Computed properties of MgTa2S4 (Imm2)

The starting structure is a calculated one, made by putting other elements into a structure from the Materials Project or the Crystallography Open Database and relaxing it with the learned potential PET-OMat.

Method
The geometry is from HSE06 (VASP, 450 eV cutoff) under symmetry constraints. Single-point runs followed with v2-sregTM (VASP). Values from r2SCAN (VASP) and the machine-learned potential SevenNet-0 follow a separate relaxation.

Computing times, on virtual CPUs of a shared Intel Xeon server
Method | k-points | One run
HSE06 (VASP) | 4×4×4 | not given
r2SCAN (VASP) | 7×7×7 | not given
v2-sregTM (VASP) | 7×7×7 | not given
SCAN (GPAW) | 7×7×7 | 26 min on 2 CPUs
TPSSh (VASP) | 4×4×4 | not given
SevenNet-0 | n/a | under 1 s on 1 CPU
One run is the wall time to compute the 7-atom cell from scratch, at fixed geometry with those k-points, plus any analysis of its bands, orbitals and charges, which differs between methods. Semilocal runs correct the energies, forces and stresses of HSE06 (VASP) for a coarse k-mesh, and a single run's time leaves them out.

The formation energy's elemental references include the S8 molecule. v2-sregTM is a simplified and regularised form of Tao and Mo's meta-GGA. v2-sregTM typically makes a semiconductor's gap 0.9 eV too narrow. The HSE06 k-mesh is coarse, which can put its gap about 0.1 eV off.

Properties
Property | Method and value
Band gap (eV) | HSE06 gives 0.53, r2SCAN gives 0.29, v2-sregTM gives 0.16
Formation energy (eV/atom) | HSE06 gives −1.304, r2SCAN gives −1.329, SevenNet-0 gives −1.171
Volume per atom (Å³) | HSE06 gives 18.07, r2SCAN gives 18.31, SevenNet-0 gives 18.48
Bulk modulus (GPa) | SevenNet-0 gives 96

In HSE06 the gap is indirect; the valence edge is mainly Ta d and S p.

Stability
At 0 K, SevenNet-0 finds no imaginary vibration in a supercell of 56 atoms.

Structure
The crystal is orthorhombic (Imm2). Its primitive cell in extended XYZ format, in Å:
7
Lattice="-3.3242 0 0 0 0 -5.7022 1.6621 -6.6744 -2.8511" pbc="T T T"
Mg 0 0 -0.005
S -1.662 -4.902 -6.72
S 0 -1.773 -3.869
S -1.662 -1.755 -1.005
S 0 -4.919 -3.857
Ta -1.662 -3.311 -2.918
Ta 0 -3.364 -5.769

Mg has 6 S at 2.55 to 2.62 Å; Ta has 6 S at 2.46 to 2.50 Å.